Relaxed structures: Ba5Nb4O15

In Ba5Nb4O15, one O atom in 15 (site 3 of 3) was replaced by P or Se. All runs used one cell of 24 atoms, in which the atoms and the lattice relaxed.

Ba5Nb4O15 (P-3m1), relaxed in SG4 (VASP):
{"group": "P-3m1", "cell": {"a": 5.765, "c": 11.718}, "sites": [["Ba", "1a", 0, 0, 0], ["Ba", "2d", "1/3", "2/3", 0.2096], ["Ba", "2d", "1/3", "2/3", 0.5707], ["Nb", "2c", 0, 0, 0.3171], ["Nb", "2d", "1/3", "2/3", 0.8949], ["O", "3e", 0, 0.5, 0], ["O", "6i", 0.1648, 0.3296, 0.388], ["O", "6i", 0.1686, 0.3372, 0.8077]]}

P substituting for O (site 3 of 3) in Ba5Nb4O15 (P-3m1), 1 in 15, spin-polarized, relaxed in r2SCAN (VASP):
24
Lattice="5.9822 -0.11 0.1601 -3.0864 5.1258 -0.1601 0.3242 -0.1872 12.129" pbc="T T T"
O 1.513 2.47 0.042
Ba -3.018 5.086 0.004
O -1.463 2.498 0.058
O 0.001 5.034 0.058
Nb 3.111 1.548 1.389
O 1.529 0.806 2.353
O 2.962 3.288 2.353
O 4.419 0.792 2.522
Ba 0.078 3.299 2.524
Nb -2.925 5.033 3.667
O -1.525 4.224 4.542
O 0.062 1.583 4.611
O 1.556 4.17 4.611
Ba 3.131 1.536 5.24
Ba 0.138 3.264 6.711
O 1.439 0.842 7.267
O 2.886 3.348 7.267
O 4.55 0.717 7.603
Nb 6.07 -0.16 8.278
P -1.271 4.078 9.527
Ba 3.219 1.486 9.654
O 0.275 1.534 9.86
O 1.705 4.011 9.86
Nb 0.481 3.066 10.967

P substituting for O (site 3 of 3) in Ba5Nb4O15 (P-3m1), 1 in 15, spin-polarized, relaxed in PBEsol (VASP):
24
Lattice="5.9187 -0.1022 0.1522 -3.0479 5.0746 -0.1522 0.3075 -0.1776 12.0247" pbc="T T T"
O 1.551 2.419 0.025
Ba -2.98 5.035 0.006
O -1.408 2.468 0.066
O 0.03 4.958 0.066
Nb 3.076 1.539 1.374
O 1.51 0.799 2.332
O 2.934 3.265 2.332
O 4.396 0.777 2.507
Ba 0.069 3.275 2.519
Nb -2.91 4.995 3.642
O -1.504 4.183 4.515
O 0.053 1.592 4.586
O 1.519 4.131 4.586
Ba 3.082 1.535 5.204
Ba 0.117 3.247 6.661
O 1.424 0.852 7.209
O 2.845 3.313 7.209
O 4.469 0.735 7.506
Nb 5.979 -0.137 8.208
P -1.261 4.043 9.45
Ba 3.153 1.495 9.532
O 0.257 1.511 9.761
O 1.691 3.995 9.761
Nb 0.467 3.045 10.889

Se substituting for O (site 3 of 3) in Ba5Nb4O15 (P-3m1), 1 in 15, relaxed in r2SCAN (VASP):
24
Lattice="6.0777 -0.1507 0.2196 -3.1693 5.1881 -0.2196 0.4444 -0.2566 12.101" pbc="T T T"
Ba -3.08 5.137 -0.081
O 1.482 2.502 0.044
O -1.506 2.537 0.051
O -0.042 5.073 0.051
Nb 3.177 1.524 1.407
O 1.535 0.806 2.349
O 2.978 3.305 2.349
Ba 0.122 3.288 2.51
O 4.433 0.799 2.575
Nb -2.931 5.05 3.595
O -1.54 4.247 4.488
O 0.081 1.554 4.58
O 1.604 4.19 4.58
Ba 3.277 1.466 5.244
Ba 0.243 3.218 6.642
O 1.489 0.817 7.289
O 2.946 3.339 7.289
O 4.724 0.631 7.619
Nb 6.206 -0.225 8.362
Se -1.158 4.027 9.413
Ba 3.217 1.501 9.504
O 0.401 1.468 9.877
O 1.838 3.956 9.877
Nb 0.601 3.011 10.959

Se substituting for O (site 3 of 3) in Ba5Nb4O15 (P-3m1), 1 in 15, relaxed in PBEsol (VASP):
24
Lattice="6.0123 -0.1388 0.2055 -3.1263 5.1374 -0.2055 0.4156 -0.24 11.9896" pbc="T T T"
Ba -3.042 5.089 -0.069
O 1.531 2.449 0.034
O -1.442 2.503 0.071
O -0.003 4.996 0.071
Nb 3.14 1.519 1.39
O 1.515 0.803 2.327
O 2.948 3.285 2.327
Ba 0.112 3.268 2.498
O 4.408 0.788 2.563
Nb -2.919 5.018 3.574
O -1.524 4.212 4.462
O 0.066 1.568 4.552
O 1.562 4.157 4.552
Ba 3.219 1.474 5.188
Ba 0.214 3.209 6.591
O 1.468 0.828 7.22
O 2.903 3.314 7.22
O 4.638 0.655 7.507
Nb 6.108 -0.194 8.28
Ba 3.135 1.522 9.353
Se -1.163 4.004 9.355
O 0.376 1.455 9.773
O 1.814 3.946 9.773
Nb 0.586 2.994 10.874

Se substituting for O (site 3 of 3) in Ba5Nb4O15 (P-3m1), 1 in 15, relaxed in SG4 (VASP):
24
Lattice="6.0114 -0.1376 0.2056 -3.1249 5.1372 -0.2056 0.4154 -0.2398 11.9933" pbc="T T T"
Ba -3.039 5.088 -0.067
O 1.526 2.452 0.035
O -1.446 2.504 0.068
O -0.005 5 0.068
Nb 3.143 1.519 1.39
O 1.519 0.803 2.328
O 2.95 3.283 2.328
Ba 0.113 3.268 2.496
O 4.41 0.787 2.56
Nb -2.918 5.018 3.575
O -1.525 4.213 4.461
O 0.07 1.567 4.554
O 1.565 4.156 4.554
Ba 3.212 1.479 5.181
Ba 0.213 3.21 6.602
O 1.469 0.825 7.221
O 2.906 3.314 7.221
O 4.639 0.655 7.514
Nb 6.111 -0.195 8.28
Ba 3.142 1.519 9.367
Se -1.168 4.007 9.361
O 0.374 1.46 9.774
O 1.809 3.945 9.774
Nb 0.587 2.994 10.876
